Tetragonal YBiV2O8 from first principles

The starting structure is Materials Project mp-1215728.

VASP relaxed the atoms and the lattice in PBE+U, with PBE PAW potentials (O, V_pv, Y_sv, Bi), a 520 eV cutoff, Gaussian smearing of 0.05 eV, U = 3.25 eV on V d and 5×5×5 k-points along the computed cell's own vectors. r2SCAN was run once at that geometry, with no U, from the same starting spins. The spins are collinear and spin–orbit coupling is left out, so no moment has an orbital part. An atom's moment is the part within a sphere round it, so the atoms' moments needn't add up to the cell's.

Computing times, on virtual CPUs of a shared Intel Xeon server
Method | k-points | Work | Runs | Total CPU time
PBE+U (VASP) | 5×5×5 | 1 cell of 12 atoms, relaxed | 5 | 95 min
r2SCAN (VASP) | 5×5×5 | 1 cell of 12 atoms, fixed geometry | 1 | 18 min
A total includes any relaxation, mostly from another method's geometry, and further runs for band edges, spin states, other properties or references, whose cells and meshes can differ.

The PBE+U formation energy is against the pure elements, each relaxed by the same method but with no U on V. It includes the fitted corrections of Wang et al. (2021) that the Materials Project uses: −0.687 eV for each O and −1.700 eV for each V. In a test on known compounds, such values lay typically 0.05 eV per atom from measured enthalpies, and over 0.18 in one case of ten. It doesn't show whether the crystal is stable against other compounds.

Net spin moment of the 12-atom cell: PBE+U gives 0.00 μB, r2SCAN gives 0.01 μB
Formation energy: PBE+U gives −2.680 eV/atom
Volume: PBE+U gives 14.32 Å³ per atom

In PBE+U the state given has no atom with a moment of 0.1 μB or more, and a gap at the computed k-points. Its spins started with sizes of 3 μB on V. The crystal was first relaxed from a start with parallel spins, and two other patterns of signs were then tried at that geometry. Both ended with much the same moments as the first. An order that wasn't tried may lie lower. The relaxation kept the symmetry of the atoms and their starting spins. Any distortions of under 0.02 Å were then averaged out.

The crystal is tetragonal, I-4m2 (No. 119), with a = 7.311 Å, c = 6.429 Å. These and the sites are of the conventional cell, and the computed one has 12 atoms.

Element | Site | Position | Spin moment in PBE+U (μB) | Spin moment in r2SCAN (μB)
O | 8i | 0, 0.3202, 0.0723 | 0.00 | 0.00
O | 8i | 0.1860, 0, 0.3295 | 0.00 | 0.00
V | 2c | 0, 1/2, 1/4 | 0.00 | 0.00
V | 2b | 0, 0, 1/2 | 0.00 | 0.00
Y | 2d | 1/2, 0, 1/4 | 0.00 | 0.00
Bi | 2a | 0, 0, 0 | 0.00 | 0.00